Relaxed structures: BaO6

Shear strain was applied to BaO6 between [001] and [010]. The strain is the decrease of the right angle between them, in hundredths of a radian. Only the atoms relaxed in the strained cells.

BaO6 (C2/c), relaxed in r2SCAN (VASP):
{"group": "C2/c", "cell": {"a": 7.79, "b": 6.498, "c": 8.517, "beta": 101.67}, "sites": [["Ba", "4e", 0, 0.2428, 0.25], ["O", "8f", 0.0342, 0.4286, 0.9611], ["O", "8f", 0.124, 0.0184, 0.5371], ["O", "8f", 0.1472, 0.1463, 0.6588]]}

BaO6 (C2/c), relaxed in PBEsol (GPAW):
{"group": "C2/c", "cell": {"a": 7.784, "b": 6.444, "c": 8.482, "beta": 101.01}, "sites": [["Ba", "4e", 0, 0.2392, 0.25], ["O", "8f", 0.0346, 0.4308, 0.9596], ["O", "8f", 0.1274, 0.0167, 0.5386], ["O", "8f", 0.1504, 0.1455, 0.658]]}

BaO6 (C2/c), +1.2% shear strain between [001] and [010], relaxed in r2SCAN (VASP):
{"group": "P-1", "cell": {"a": 5.065, "b": 5.077, "c": 8.52, "alpha": 80.64, "beta": 81.51, "gamma": 79.68}, "sites": [["Ba", "2i", 0.2426, 0.7583, 0.7499], ["O", "2i", 0.0011, 0.7054, 0.1587], ["O", "2i", 0.1048, 0.1423, 0.9633], ["O", "2i", 0.1428, 0.1066, 0.4628], ["O", "2i", 0.2925, 0.0031, 0.3414], ["O", "2i", 0.3946, 0.5375, 0.4605], ["O", "2i", 0.463, 0.6054, 0.0386]]}

BaO6 (C2/c), +1.2% shear strain between [001] and [010], relaxed in PBEsol (GPAW):
{"group": "P-1", "cell": {"a": 5.047, "b": 5.058, "c": 8.48, "alpha": 81.17, "beta": 82.03, "gamma": 79.28}, "sites": [["Ba", "2i", 0.2401, 0.761, 0.75], ["O", "2i", 0.0029, 0.2967, 0.8419], ["O", "2i", 0.1098, 0.1438, 0.9616], ["O", "2i", 0.1451, 0.1114, 0.4614], ["O", "2i", 0.2948, 0.0066, 0.342], ["O", "2i", 0.3964, 0.5349, 0.4589], ["O", "2i", 0.4653, 0.604, 0.0399]]}

BaO6 (C2/c), +2.4% shear strain between [001] and [010], relaxed in r2SCAN (VASP):
{"group": "P-1", "cell": {"a": 5.059, "b": 5.083, "c": 8.52, "alpha": 80.2, "beta": 81.95, "gamma": 79.68}, "sites": [["Ba", "2i", 0.2428, 0.7592, 0.7497], ["O", "2i", 0.0033, 0.704, 0.1586], ["O", "2i", 0.104, 0.1421, 0.9635], ["O", "2i", 0.1433, 0.1077, 0.4625], ["O", "2i", 0.2915, 0.0052, 0.3413], ["O", "2i", 0.3947, 0.5376, 0.46], ["O", "2i", 0.4633, 0.6053, 0.0382]]}

BaO6 (C2/c), +2.4% shear strain between [001] and [010], relaxed in PBEsol (GPAW):
{"group": "P-1", "cell": {"a": 5.041, "b": 5.064, "c": 8.48, "alpha": 80.73, "beta": 82.47, "gamma": 79.28}, "sites": [["Ba", "2i", 0.2404, 0.7616, 0.75], ["O", "2i", 0.0008, 0.2978, 0.8418], ["O", "2i", 0.1091, 0.1434, 0.9616], ["O", "2i", 0.1463, 0.112, 0.4611], ["O", "2i", 0.2944, 0.0078, 0.342], ["O", "2i", 0.3966, 0.535, 0.4584], ["O", "2i", 0.4655, 0.6041, 0.0394]]}

BaO6 (C2/c), +3.6% shear strain between [001] and [010], relaxed in r2SCAN (VASP):
{"group": "P-1", "cell": {"a": 5.054, "b": 5.089, "c": 8.521, "alpha": 79.77, "beta": 82.38, "gamma": 79.69}, "sites": [["Ba", "2i", 0.2429, 0.7601, 0.7496], ["O", "2i", 0.0055, 0.7027, 0.1586], ["O", "2i", 0.1032, 0.1419, 0.9637], ["O", "2i", 0.1443, 0.1088, 0.4619], ["O", "2i", 0.2909, 0.0068, 0.3411], ["O", "2i", 0.3948, 0.5375, 0.4594], ["O", "2i", 0.4637, 0.6052, 0.0378]]}

BaO6 (C2/c), +3.6% shear strain between [001] and [010], relaxed in PBEsol (GPAW):
{"group": "P-1", "cell": {"a": 5.036, "b": 5.07, "c": 8.481, "alpha": 80.3, "beta": 82.9, "gamma": 79.28}, "sites": [["Ba", "2i", 0.2406, 0.7624, 0.7499], ["O", "2i", 0.0012, 0.7011, 0.1583], ["O", "2i", 0.1083, 0.143, 0.9616], ["O", "2i", 0.1475, 0.1128, 0.4608], ["O", "2i", 0.294, 0.009, 0.3421], ["O", "2i", 0.3968, 0.535, 0.4577], ["O", "2i", 0.4658, 0.6042, 0.0389]]}
